Relaxed structures: Ti6ZnGa

One point defect at a time was put into Ti6ZnGa: Zn-on-Ti antisite (next to 4 Ga and 8 Ti); Ti vacancy (next to 2 Ga, 8 Ti and 2 Zn). The perfect cell has 32 atoms. Its lattice was held, and the atoms relaxed.

Ti6ZnGa (P4/mmm), relaxed in r2SCAN (VASP):
{"group": "P4/mmm", "cell": {"a": 4.008, "c": 7.997}, "sites": [["Ga", "1d", 0.5, 0.5, 0.5], ["Ti", "1a", 0, 0, 0], ["Ti", "1b", 0, 0, 0.5], ["Ti", "4i", 0, 0.5, 0.2504], ["Zn", "1c", 0.5, 0.5, 0]]}

Ti6ZnGa (P4/mmm), relaxed in PBEsol (VASP):
{"group": "P4/mmm", "cell": {"a": 3.963, "c": 7.904}, "sites": [["Ga", "1d", 0.5, 0.5, 0.5], ["Ti", "1a", 0, 0, 0], ["Ti", "1b", 0, 0, 0.5], ["Ti", "4i", 0, 0.5, 0.2503], ["Zn", "1c", 0.5, 0.5, 0]]}

A neutral Zn-on-Ti antisite (next to 4 Ga and 8 Ti) in Ti6ZnGa (P4/mmm), 32-atom cell, relaxed in r2SCAN (VASP):
{"group": "I4/mmm", "cell": {"a": 8.016, "c": 15.994}, "sites": [["Ga", "8h", 0.249, 0.249, 0.5], ["Ti", "2b", 0, 0, 0.5], ["Ti", "4c", 0, 0.5, 0], ["Ti", "4d", 0, 0.5, 0.25], ["Ti", "4e", 0, 0, 0.2518], ["Ti", "16n", 0, 0.2465, 0.1238], ["Ti", "16n", 0, 0.2521, 0.3764], ["Zn", "2a", 0, 0, 0], ["Zn", "8f", 0.25, 0.25, 0.25]]}

A neutral Zn-on-Ti antisite (next to 4 Ga and 8 Ti) in Ti6ZnGa (P4/mmm), 32-atom cell, relaxed in PBEsol (VASP):
{"group": "I4/mmm", "cell": {"a": 7.926, "c": 15.809}, "sites": [["Ga", "8h", 0.2495, 0.2495, 0.5], ["Ti", "2b", 0, 0, 0.5], ["Ti", "4c", 0, 0.5, 0], ["Ti", "4d", 0, 0.5, 0.25], ["Ti", "4e", 0, 0, 0.2523], ["Ti", "16n", 0, 0.2464, 0.1243], ["Ti", "16n", 0, 0.2525, 0.3764], ["Zn", "2a", 0, 0, 0], ["Zn", "8f", 0.25, 0.25, 0.25]]}

A neutral Ti vacancy (next to 2 Ga, 8 Ti and 2 Zn) in Ti6ZnGa (P4/mmm), 32-atom cell, relaxed in r2SCAN (VASP):
{"group": "Imm2", "cell": {"a": 8.016, "b": 8.016, "c": 15.994}, "sites": [["Ga", "4d", 0, 0.2513, 0.9977], ["Ga", "4d", 0, 0.2518, 0.5027], ["Ti", "2a", 0, 0, 0.1211], ["Ti", "2a", 0, 0, 0.6279], ["Ti", "2a", 0, 0, 0.8753], ["Ti", "2b", 0, 0.5, 0.1193], ["Ti", "2b", 0, 0.5, 0.3762], ["Ti", "2b", 0, 0.5, 0.6293], ["Ti", "2b", 0, 0.5, 0.8749], ["Ti", "4c", 0.2425, 0, 0.4981], ["Ti", "4c", 0.2428, 0, 0.2518], ["Ti", "4c", 0.2468, 0.5, 0.4992], ["Ti", "4c", 0.2476, 0.5, 0.2513], ["Ti", "8e", 0.2426, 0.247, 0.375], ["Ti", "8e", 0.2488, 0.2498, 0.1251], ["Zn", "4d", 0, 0.2512, 0.7518], ["Zn", "4d", 0, 0.2528, 0.2478]]}

A neutral Ti vacancy (next to 2 Ga, 8 Ti and 2 Zn) in Ti6ZnGa (P4/mmm), 32-atom cell, relaxed in PBEsol (VASP):
{"group": "Imm2", "cell": {"a": 7.926, "b": 7.926, "c": 15.809}, "sites": [["Ga", "4d", 0, 0.2513, 0.5024], ["Ga", "4d", 0, 0.2513, 0.9979], ["Ti", "2a", 0, 0, 0.1212], ["Ti", "2a", 0, 0, 0.6278], ["Ti", "2a", 0, 0, 0.8753], ["Ti", "2b", 0, 0.5, 0.12], ["Ti", "2b", 0, 0.5, 0.376], ["Ti", "2b", 0, 0.5, 0.6289], ["Ti", "2b", 0, 0.5, 0.8748], ["Ti", "4c", 0.2427, 0, 0.498], ["Ti", "4c", 0.2428, 0, 0.252], ["Ti", "4c", 0.247, 0.5, 0.499], ["Ti", "4c", 0.2477, 0.5, 0.2514], ["Ti", "8e", 0.2426, 0.246, 0.375], ["Ti", "8e", 0.2491, 0.2496, 0.1251], ["Zn", "4d", 0, 0.2511, 0.7518], ["Zn", "4d", 0, 0.2523, 0.248]]}
